Relaxed structures: Na2FeO4

In Na2FeO4, every Na atom was replaced by Li, K or Rb. Each began in the structure of Na2FeO4, and the atoms and the lattice relaxed within its symmetry.

Na2FeO4 (Cmcm), spin-polarized, relaxed in PBEsol (VASP):
{"group": "Cmcm", "cell": {"a": 5.773, "b": 9.204, "c": 7.158}, "sites": [["Fe", "4c", 0, 0.1466, 0.25], ["Na", "4b", 0, 0.5, 0], ["Na", "4c", 0, 0.1836, 0.75], ["O", "8f", 0, 0.2504, 0.0634], ["O", "8g", 0.2337, 0.0412, 0.25]]}
